Relaxed structures: Ag3Cu3Sn2

A uniaxial stress strained Ag3Cu3Sn2 along [010]. Positive strain is tensile. Indices refer to the conventional cell of the ordered crystal (Pm). The atoms and the rest of the lattice relaxed, so that the only stress is the imposed one.

Ag3Cu3Sn2 (Pm), relaxed in LDA (VASP):
{"group": "Pm", "cell": {"a": 4.936, "b": 4.467, "c": 5.644, "beta": 91.14}, "sites": [["Ag", "1a", 0.1508, 0, 0.2349], ["Ag", "1a", 0.6857, 0, 0.5005], ["Ag", "1b", 0.8587, 0.5, 0.7673], ["Cu", "1a", 0.1751, 0, 0.7516], ["Cu", "1b", 0.3312, 0.5, 0.0016], ["Cu", "1b", 0.8259, 0.5, 0.2445], ["Sn", "1a", 0.648, 0, 0.9992], ["Sn", "1b", 0.3246, 0.5, 0.5004]]}

Ag3Cu3Sn2 (Pm), -1.5% uniaxial strain along [010], relaxed in LDA (VASP):
{"group": "Pm", "cell": {"a": 5.001, "b": 4.4, "c": 5.648, "beta": 91.29}, "sites": [["Ag", "1a", 0.1471, 0, 0.2326], ["Ag", "1a", 0.6882, 0, 0.5012], ["Ag", "1b", 0.8628, 0.5, 0.768], ["Cu", "1a", 0.1777, 0, 0.7519], ["Cu", "1b", 0.3295, 0.5, 0.0005], ["Cu", "1b", 0.8241, 0.5, 0.2453], ["Sn", "1a", 0.6444, 0, 0.0002], ["Sn", "1b", 0.3262, 0.5, 0.5003]]}

Ag3Cu3Sn2 (Pm), -0.75% uniaxial strain along [010], relaxed in LDA (VASP):
{"group": "Pm", "cell": {"a": 4.962, "b": 4.433, "c": 5.651, "beta": 91.2}, "sites": [["Ag", "1a", 0.1492, 0, 0.2338], ["Ag", "1a", 0.6868, 0, 0.5008], ["Ag", "1b", 0.8605, 0.5, 0.7678], ["Cu", "1a", 0.1764, 0, 0.7518], ["Cu", "1b", 0.3308, 0.5, 0.0009], ["Cu", "1b", 0.8249, 0.5, 0.2448], ["Sn", "1a", 0.6465, 0, 0.9997], ["Sn", "1b", 0.3249, 0.5, 0.5003]]}

Ag3Cu3Sn2 (Pm), +0.75% uniaxial strain along [010], relaxed in LDA (VASP):
{"group": "Pm", "cell": {"a": 4.917, "b": 4.5, "c": 5.636, "beta": 91.07}, "sites": [["Ag", "1a", 0.1519, 0, 0.2359], ["Ag", "1a", 0.685, 0, 0.5004], ["Ag", "1b", 0.8574, 0.5, 0.7667], ["Cu", "1a", 0.174, 0, 0.7514], ["Cu", "1b", 0.3312, 0.5, 0.0023], ["Cu", "1b", 0.8265, 0.5, 0.2444], ["Sn", "1a", 0.6492, 0, 0.9988], ["Sn", "1b", 0.3248, 0.5, 0.5002]]}

Ag3Cu3Sn2 (Pm), +1.5% uniaxial strain along [010], relaxed in LDA (VASP):
{"group": "Pm", "cell": {"a": 4.896, "b": 4.534, "c": 5.628, "beta": 91.06}, "sites": [["Ag", "1a", 0.1531, 0, 0.2368], ["Ag", "1a", 0.6842, 0, 0.5002], ["Ag", "1b", 0.8561, 0.5, 0.7663], ["Cu", "1a", 0.1727, 0, 0.7512], ["Cu", "1b", 0.3312, 0.5, 0.0031], ["Cu", "1b", 0.8275, 0.5, 0.2442], ["Sn", "1a", 0.6503, 0, 0.9981], ["Sn", "1b", 0.3249, 0.5, 0.5001]]}

Ag3Cu3Sn2 (Pm), +1.5% uniaxial strain along [010], other dimensions held, relaxed in LDA (VASP):
{"group": "Pm", "cell": {"a": 4.936, "b": 4.534, "c": 5.644, "beta": 91.13}, "sites": [["Ag", "1a", 0.1519, 0, 0.2362], ["Ag", "1a", 0.6854, 0, 0.5004], ["Ag", "1b", 0.8575, 0.5, 0.7665], ["Cu", "1a", 0.1734, 0, 0.7511], ["Cu", "1b", 0.3306, 0.5, 0.0029], ["Cu", "1b", 0.8271, 0.5, 0.2442], ["Sn", "1a", 0.6489, 0, 0.9985], ["Sn", "1b", 0.3253, 0.5, 0.5002]]}
